Cubic VSb3Rh12 from first principles

VSb3Rh12 was built from VRh3 (Pm-3m) by replacing 75% of the V by Sb in an ordered pattern.

r2SCAN: meta-GGA DFT (VASP), gave the structure
PBEsol: plane-wave DFT (GPAW), relaxed for itself
PET-OMAD-S: machine-learned potential, relaxed for itself
OFR2: meta-GGA DFT (VASP), at the r2SCAN geometry

Computing times, on virtual CPUs of a shared Intel Xeon server
Method | k-points | One run
r2SCAN (VASP) | 7×7×7 | not given
r2SCAN (GPAW) | 7×7×7 | 23 min on 8 CPUs
PBEsol (GPAW) | 7×7×7 | 2.9 min on 8 CPUs
OFR2 (VASP) | 7×7×7 | not given
PET-OMAD-S | n/a | under 1 s on 1 CPU
PBEsol+DMFT (w2dynamics) | 6×6×6 | not given
One run is the wall time to compute the 16-atom cell from scratch, at fixed geometry with those k-points, plus any analysis of its bands, orbitals and charges, which differs between methods. DMFT's k-points and times are for primitive cells, which can have fewer atoms, and one run covers its bands and all the iterations of its loop.

OFR2 is an orbital-free form of r2SCAN, made for metals, which takes the density's Laplacian in place of the kinetic energy density. The density of states is a broadened average over interpolated bands, and can be 20% or more from the value at the Fermi level itself.

The crystal is cubic, Im-3m (No. 229), with a = 7.784 Å. Its sites are Sb 6b (0, 0, 1/2); V 2a (0, 0, 0); Rh 24h (0, 0.245, 0.245).

Property | r2SCAN | PBEsol | PET-OMAD-S | OFR2
Formation energy (eV/atom) | −0.311 | −0.294 | −0.300 | n/a
Volume per atom (Å³) | 14.74 | 14.59 | 14.49 | n/a
Bulk modulus (GPa) | n/a | n/a | 221 | n/a
Density of states within 0.4 eV of E_F (states/eV per atom) | 0.61 | 0.71 | n/a | 0.68

It has no band gap in r2SCAN, and the states at the Fermi level are mainly Rh d. Dynamical mean-field theory (PBEsol+DMFT in w2dynamics; U = 4.5 eV and J = 0.67 eV on Rh d; U = 4.9 eV and J = 0.64 eV on V d; a static U of 2 eV on Sb p) describes the paramagnet at 600 K. Such results depend on U and J, and some true Mott insulators stay metals. The paramagnet is a Fermi liquid. It has a mass enhancement of 1.2 and no large unscreened d moment.

At 0 K, PET-OMAD-S finds no imaginary vibration at the zone centre.